Relaxed structures: Be3ZnO4

In Be3ZnO4, every Be atom was replaced by Mg or Sr. Each began in the structure of Be3ZnO4, and the atoms and the lattice relaxed within its symmetry.

Be3ZnO4 (I-42m), relaxed in r2SCAN (VASP):
{"group": "I-42m", "cell": {"a": 4.029, "c": 7.852}, "sites": [["Be", "2b", 0, 0, 0.5], ["Be", "4d", 0, 0.5, 0.25], ["O", "8i", 0.2206, 0.2206, 0.637], ["Zn", "2a", 0, 0, 0]]}

Be3ZnO4 (I-42m), relaxed in SOGGA (VASP):
{"group": "I-42m", "cell": {"a": 4.022, "c": 7.84}, "sites": [["Be", "2b", 0, 0, 0.5], ["Be", "4d", 0, 0.5, 0.25], ["O", "8i", 0.2205, 0.2205, 0.6372], ["Zn", "2a", 0, 0, 0]]}

Be3ZnO4 (I-42m), relaxed in LDA (GPAW):
{"group": "I-42m", "cell": {"a": 3.986, "c": 7.799}, "sites": [["Be", "2b", 0, 0, 0.5], ["Be", "4d", 0, 0.5, 0.25], ["O", "8i", 0.2224, 0.2224, 0.6364], ["Zn", "2a", 0, 0, 0]]}

Mg3ZnO4 (I-42m), relaxed in r2SCAN (VASP):
{"group": "I-42m", "cell": {"a": 4.556, "c": 9.108}, "sites": [["Mg", "2b", 0, 0, 0.5], ["Mg", "4d", 0, 0.5, 0.25], ["O", "8i", 0.2477, 0.2477, 0.6262], ["Zn", "2a", 0, 0, 0]]}

Mg3ZnO4 (I-42m), relaxed in PBEsol (VASP):
{"group": "I-42m", "cell": {"a": 4.564, "c": 9.128}, "sites": [["Mg", "2b", 0, 0, 0.5], ["Mg", "4d", 0, 0.5, 0.25], ["O", "8i", 0.2485, 0.2485, 0.6259], ["Zn", "2a", 0, 0, 0]]}

Mg3ZnO4 (I-42m), relaxed in SOGGA (VASP):
{"group": "I-42m", "cell": {"a": 4.56, "c": 9.118}, "sites": [["Mg", "2b", 0, 0, 0.5], ["Mg", "4d", 0, 0.5, 0.25], ["O", "8i", 0.2486, 0.2486, 0.6258], ["Zn", "2a", 0, 0, 0]]}

Mg3ZnO4 (I-42m), relaxed in LDA (GPAW):
{"group": "I-42m", "cell": {"a": 4.507, "c": 9.011}, "sites": [["Mg", "2b", 0, 0, 0.5], ["Mg", "4d", 0, 0.5, 0.25], ["O", "8i", 0.2499, 0.2499, 0.6253], ["Zn", "2a", 0, 0, 0]]}

Sr3ZnO4 (I-42m), unstable to distortion according to a learned potential, relaxed in PBEsol (VASP):
{"group": "I-42m", "cell": {"a": 5.95, "c": 7.4}, "sites": [["O", "8i", 0.2251, 0.2251, 0.0943], ["Sr", "2b", 0, 0, 0.5], ["Sr", "4d", 0, 0.5, 0.25], ["Zn", "2a", 0, 0, 0]]}
